Relaxed structures: Mn2Mo2Cr3Ru

Hydrostatic pressure was applied to Mn2Mo2Cr3Ru. The atoms and the lattice relaxed at each pressure.

Mn2Mo2Cr3Ru (Pmmm), at 3 GPa, spin-polarized, relaxed in PBEsol (doubtful):
{"group": "Pmmm", "cell": {"a": 2.957, "b": 4.1, "c": 8.25}, "sites": [["Cr", "1f", 0.5, 0.5, 0], ["Cr", "2s", 0.5, 0, 0.2464], ["Mn", "1a", 0, 0, 0], ["Mn", "1c", 0, 0, 0.5], ["Mo", "2r", 0, 0.5, 0.2402], ["Ru", "1h", 0.5, 0.5, 0.5]]}

Mn2Mo2Cr3Ru (Pmmm), at 6 GPa, spin-polarized, relaxed in PBEsol (doubtful):
{"group": "Pmmm", "cell": {"a": 2.945, "b": 4.083, "c": 8.218}, "sites": [["Cr", "1f", 0.5, 0.5, 0], ["Cr", "2s", 0.5, 0, 0.2465], ["Mn", "1a", 0, 0, 0], ["Mn", "1c", 0, 0, 0.5], ["Mo", "2r", 0, 0.5, 0.2401], ["Ru", "1h", 0.5, 0.5, 0.5]]}

Mn2Mo2Cr3Ru (Pmmm), at 9 GPa, spin-polarized, relaxed in PBEsol:
{"group": "Pmmm", "cell": {"a": 2.935, "b": 4.068, "c": 8.189}, "sites": [["Cr", "1f", 0.5, 0.5, 0], ["Cr", "2s", 0.5, 0, 0.2468], ["Mn", "1a", 0, 0, 0], ["Mn", "1c", 0, 0, 0.5], ["Mo", "2r", 0, 0.5, 0.24], ["Ru", "1h", 0.5, 0.5, 0.5]]}
